Relaxed structures: Ta2C

In Ta2C, every Ta atom was replaced by V or Nb. Each began in the structure of Ta2C, and the atoms and the lattice relaxed within its symmetry.

V2C (P-3m1), relaxed in revPBE (Quantum ESPRESSO):
{"group": "P-3m1", "cell": {"a": 2.9, "c": 4.542}, "sites": [["C", "1a", 0, 0, 0], ["V", "2d", "1/3", "2/3", 0.2522]]}

Nb2C (P-3m1), relaxed in revPBE (Quantum ESPRESSO):
{"group": "P-3m1", "cell": {"a": 3.145, "c": 5.001}, "sites": [["C", "1a", 0, 0, 0], ["Nb", "2d", "1/3", "2/3", 0.2492]]}

V2C (P-3m1), held on the lattice of Ta2C, relaxed in PBEsol (our DFT code):
{"group": "P-3m1", "cell": {"a": 3.095, "c": 4.921}, "sites": [["C", "1a", 0, 0, 0], ["V", "2d", "1/3", "2/3", 0.2073]]}

V2C (P-3m1), held on the lattice of Ta2C, relaxed in revPBE (Quantum ESPRESSO):
{"group": "P-3m1", "cell": {"a": 3.13, "c": 4.975}, "sites": [["C", "1a", 0, 0, 0], ["V", "2d", "1/3", "2/3", 0.2068]]}
